Crystal record: Cs2CaThSe4 (P2/m)

Cs2CaThSe4 was derived from Rb2CaThSe4 (P2/m) by replacing Rb by Cs.

How was it computed?
We optimised the atoms and lattice with plane-wave r2SCAN in our DFT code, keeping the symmetry. We then ran the hybrid HSE06 (VASP) on the result. For comparison we relaxed it with PBEsol (our DFT code).

Computing times, on virtual CPUs of a shared AMD EPYC server
Method | k-points | One run
r2SCAN (our DFT code) | 4×6×3 | 75 s on 1 CPU
PBEsol (our DFT code) | 4×6×3 | 42 s on 1 CPU
TASK (VASP) | 4×6×3 | not given
HSE06 (VASP) | 2×4×2 | not given
Hartree-Fock (our DFT code) | 2×4×2 | 3.7 min on 1 CPU
One run is the wall time to compute the 8-atom cell from scratch, at fixed geometry with those k-points, plus any analysis of its bands, orbitals and charges, which differs between methods.

Spin-orbit coupling is left out of the properties listed below, though the crystal holds Th.

Where are the atoms?
The crystal is monoclinic (P2/m). Its primitive cell in extended XYZ format, in Å:
8
Lattice="7.5302 0 -0.0049 0 4.4086 0 -2.5385 0 8.3653" pbc="T T T"
Ca -1.269 2.204 4.183
Se 0.063 0 5.745
Se 4.929 0 2.616
Se 1.303 2.204 2.598
Se 3.689 2.204 5.763
Cs 0 0 0
Cs 3.765 2.204 -0.002
Th 2.496 0 4.18

What does the calculation predict?
Property | Method and value
Band gap (eV) | r2SCAN gives 2.24, HSE06 gives 2.64, PBEsol gives 1.77
Formation energy (eV/atom) | r2SCAN gives −1.957, PBEsol gives −1.676
Volume per atom (Å³) | r2SCAN gives 34.71, PBEsol gives 33.29
Mean static permittivity | r2SCAN gives 10.7, PBEsol gives 11.6
Bulk modulus (GPa) | PBEsol gives 34

In r2SCAN the gap is indirect; the valence edge is mainly Se p; the conduction edge is mainly Th d. Hartree-Fock typically makes a semiconductor's gap 5.9 eV too wide. Hartree-Fock in our DFT code disagrees on the band gap, giving 8.18 eV.

What is known of its stability?
At 0 K, r2SCAN finds no imaginary vibration at the zone centre.